Relaxed structures: NbWTi2O8

Films of NbWTi2O8 with (001) faces were cut to different thicknesses. Each has the bulk's composition, and bare surfaces. Indices refer to the conventional cell of the ordered crystal (Immm). The in-plane lattice was held at the bulk's, and all atoms relaxed.

NbWTi2O8 (Immm), relaxed in r2SCAN (VASP):
{"group": "Immm", "cell": {"a": 5.839, "b": 6.628, "c": 6.82}, "sites": [["Nb", "2d", 0, 0.5, 0], ["O", "4g", 0, 0.1988, 0], ["O", "4h", 0, 0.2972, 0.5], ["O", "8m", 0.2447, 0, 0.2915], ["Ti", "4e", 0.2487, 0, 0], ["W", "2c", 0, 0, 0.5]]}

The (001) surface of NbWTi2O8 (Immm), 3.4 Å film, relaxed in r2SCAN (VASP):
12
Lattice="6.6282 0 0 0 5.8384 0 0 0 15.8314" pbc="T T F"
O 0 1.421 6.649
O 0 4.418 6.649
W 0 0 7.916
O 2.024 0 7.916
O 4.604 0 7.916
Ti 3.314 1.466 7.916
Nb 0 2.919 7.916
O 2.051 2.919 7.916
O 4.577 2.919 7.916
Ti 3.314 4.373 7.916
O 0 1.421 9.182
O 0 4.418 9.182

The (001) surface of NbWTi2O8 (Immm), 3.4 Å film, relaxed in PBEsol (VASP):
12
Lattice="6.6189 0 0 0 5.8008 0 0 0 15.8314" pbc="T T F"
O 0 1.415 6.643
O 0 4.386 6.643
W 0 0 7.916
O 2.016 0 7.916
O 4.602 0 7.916
Ti 3.309 1.455 7.916
Nb 0 2.9 7.916
O 2.044 2.9 7.916
O 4.575 2.9 7.916
Ti 3.309 4.346 7.916
O 0 1.415 9.189
O 0 4.386 9.189

The (001) surface of NbWTi2O8 (Immm), 6.8 Å film, relaxed in r2SCAN (VASP):
24
Lattice="6.6282 0 0 0 5.8384 0 0 0 19.2353" pbc="T T F"
O 0 1.428 6.445
O 0 4.41 6.445
Nb 0 2.919 7.577
W 0 0 7.756
O 2.019 0 7.805
O 4.61 0 7.805
O 2.03 2.919 7.86
O 4.599 2.919 7.86
Ti 3.314 1.456 8.198
Ti 3.314 4.382 8.198
O 0 1.419 9.174
O 0 4.419 9.174
O 3.314 1.5 10.061
O 3.314 4.338 10.061
Ti 0 1.463 11.037
Ti 0 4.375 11.037
O 1.284 0 11.375
O 5.344 0 11.375
O 1.296 2.919 11.431
O 5.333 2.919 11.431
W 3.314 2.919 11.48
Nb 3.314 0 11.658
O 3.314 1.491 12.791
O 3.314 4.348 12.791

The (001) surface of NbWTi2O8 (Immm), 6.8 Å film, relaxed in PBEsol (VASP):
24
Lattice="6.6189 0 0 0 5.8008 0 0 0 19.2353" pbc="T T F"
O 0 1.424 6.431
O 0 4.377 6.431
Nb 0 2.9 7.617
W 0 0 7.738
O 2.009 0 7.81
O 4.609 0 7.81
O 2.023 2.9 7.869
O 4.596 2.9 7.869
Ti 3.309 1.45 8.205
Ti 3.309 4.351 8.205
O 0 1.407 9.174
O 0 4.394 9.174
O 3.309 1.494 10.062
O 3.309 4.307 10.062
Ti 0 1.451 11.03
Ti 0 4.35 11.03
O 1.286 0 11.367
O 5.333 0 11.367
O 1.3 2.9 11.425
O 5.319 2.9 11.425
W 3.309 2.9 11.498
Nb 3.309 0 11.618
O 3.309 1.477 12.804
O 3.309 4.324 12.804

The (001) surface of NbWTi2O8 (Immm), 10.2 Å film, relaxed in r2SCAN (VASP):
36
Lattice="6.6282 0 0 0 5.8384 0 0 0 22.6393" pbc="T T F"
O 0 1.413 6.601
O 0 4.425 6.601
Nb 0 2.919 7.723
O 2.017 0 7.787
O 4.611 0 7.787
O 2.042 2.919 7.765
O 4.586 2.919 7.765
W 0 0 7.89
Ti 3.314 1.462 8.031
Ti 3.314 4.377 8.031
O 0 1.434 9.237
O 0 4.404 9.237
O 3.314 1.491 9.865
O 3.314 4.347 9.865
O 1.312 0 11.32
Nb 3.314 0 11.32
O 5.316 0 11.32
Ti 0 1.465 11.32
O 1.33 2.919 11.32
W 3.314 2.919 11.32
O 5.298 2.919 11.32
Ti 0 4.374 11.32
O 3.314 1.491 12.775
O 3.314 4.347 12.775
O 0 1.434 13.403
O 0 4.404 13.403
Ti 3.314 1.462 14.608
Ti 3.314 4.377 14.608
W 0 0 14.75
O 2.017 0 14.853
O 4.611 0 14.853
Nb 0 2.919 14.916
O 2.042 2.919 14.874
O 4.586 2.919 14.874
O 0 1.413 16.039
O 0 4.425 16.039

The (001) surface of NbWTi2O8 (Immm), 10.2 Å film, relaxed in PBEsol (VASP):
36
Lattice="6.6189 0 0 0 5.8008 0 0 0 22.6393" pbc="T T F"
O 0 1.406 6.592
O 0 4.395 6.592
Nb 0 2.9 7.745
O 2.006 0 7.799
O 4.613 0 7.799
O 2.032 2.9 7.779
O 4.587 2.9 7.779
W 0 0 7.894
Ti 3.309 1.454 8.04
Ti 3.309 4.346 8.04
O 0 1.426 9.249
O 0 4.375 9.249
O 3.309 1.483 9.87
O 3.309 4.318 9.87
O 1.315 0 11.32
Nb 3.309 0 11.32
O 5.304 0 11.32
Ti 0 1.455 11.32
O 1.333 2.9 11.32
W 3.309 2.9 11.32
O 5.286 2.9 11.32
Ti 0 4.346 11.32
O 3.309 1.483 12.769
O 3.309 4.318 12.769
O 0 1.426 13.39
O 0 4.375 13.39
Ti 3.309 1.454 14.6
Ti 3.309 4.346 14.6
W 0 0 14.745
O 2.006 0 14.841
O 4.613 0 14.841
Nb 0 2.9 14.894
O 2.032 2.9 14.86
O 4.587 2.9 14.86
O 0 1.406 16.048
O 0 4.395 16.048
